Relaxed structures: MoFePtNi

Films of MoFePtNi with (100) faces were cut to different thicknesses. Each has the bulk's composition, and bare surfaces. The in-plane lattice was held at the bulk's, and all atoms relaxed.

MoFePtNi (I-4m2), spin-polarized, relaxed in PBEsol:
{"group": "I-4m2", "cell": {"a": 3.618, "c": 7.82}, "sites": [["Fe", "2b", 0, 0, 0.5], ["Mo", "2a", 0, 0, 0], ["Ni", "2d", 0, 0.5, 0.75], ["Pt", "2c", 0, 0.5, 0.25]]}

The (100) surface of MoFePtNi (I-4m2), 3.6 Å film, spin-polarized, relaxed in r2SCAN (doubtful):
8
Lattice="7.8417 0 0 0 3.6751 0 0 0 14.8088" pbc="T T F"
Pt 2.072 0 6.383
Fe 7.73 1.838 6.406
Mo 4.026 1.838 6.74
Ni 5.776 0 6.753
Mo 0.105 0 8.069
Ni 1.855 1.838 8.056
Fe 3.809 0 8.403
Pt 5.993 1.838 8.425

The (100) surface of MoFePtNi (I-4m2), 3.6 Å film, spin-polarized, relaxed in PBEsol:
8
Lattice="7.8193 0 0 0 3.6177 0 0 0 14.8088" pbc="T T F"
Pt 2.021 0 6.398
Fe 7.751 1.809 6.575
Ni 5.798 0 6.722
Mo 3.978 1.809 6.689
Mo 0.068 0 8.12
Ni 1.888 1.809 8.087
Fe 3.841 0 8.234
Pt 5.931 1.809 8.411

The (100) surface of MoFePtNi (I-4m2), 5.4 Å film, spin-polarized, relaxed in r2SCAN:
12
Lattice="7.8417 0 0 0 3.6751 0 0 0 16.6176" pbc="T T F"
Pt 1.996 0 6.525
Fe 0.01 1.838 6.451
Mo 3.938 1.838 6.519
Ni 5.77 0 6.567
Mo 0.008 0 8.309
Fe 3.913 0 8.309
Ni 2.049 1.838 8.309
Pt 5.892 1.838 8.309
Pt 1.996 0 10.093
Ni 5.77 0 10.051
Mo 3.938 1.838 10.099
Fe 0.01 1.838 10.167

The (100) surface of MoFePtNi (I-4m2), 5.4 Å film, spin-polarized, relaxed in PBEsol (doubtful):
12
Lattice="7.8193 0 0 0 3.6177 0 0 0 16.6176" pbc="T T F"
Pt 1.961 0 6.541
Fe 0.016 1.809 6.463
Ni 5.783 0 6.587
Mo 3.918 1.809 6.627
Mo 0 0 8.309
Fe 3.913 0 8.309
Ni 2.013 1.809 8.309
Pt 5.903 1.809 8.309
Ni 5.783 0 10.031
Mo 3.918 1.809 9.99
Pt 1.961 0 10.076
Fe 0.016 1.809 10.155

The (100) surface of MoFePtNi (I-4m2), 7.2 Å film, spin-polarized, relaxed in r2SCAN (doubtful):
16
Lattice="7.8417 0 0 0 3.6751 0 0 0 18.4265" pbc="T T F"
Fe 7.792 1.838 6.407
Pt 2.014 0 6.484
Mo 3.948 1.838 6.53
Ni 5.787 0 6.593
Mo 0.015 0 8.153
Fe 3.922 0 8.251
Ni 1.999 1.838 8.267
Pt 5.889 1.838 8.343
Pt 1.968 0 10.083
Ni 5.92 0 10.16
Fe 0.001 1.838 10.176
Mo 3.936 1.838 10.273
Ni 1.866 1.838 11.833
Mo 0.027 0 11.896
Pt 5.935 1.838 11.943
Fe 3.872 0 12.019

The (100) surface of MoFePtNi (I-4m2), 7.2 Å film, spin-polarized, relaxed in PBEsol:
16
Lattice="7.8193 0 0 0 3.6177 0 0 0 18.4265" pbc="T T F"
Pt 1.964 0 6.506
Fe 7.781 1.809 6.512
Ni 5.808 0 6.621
Mo 3.94 1.809 6.608
Mo 0.004 0 8.211
Fe 3.9 0 8.166
Ni 2.018 1.809 8.272
Pt 5.862 1.809 8.368
Pt 1.952 0 10.059
Ni 5.928 0 10.155
Mo 3.913 1.809 10.215
Fe 7.81 1.809 10.26
Mo 0.031 0 11.819
Ni 1.899 1.809 11.806
Fe 3.871 0 11.915
Pt 5.873 1.809 11.92
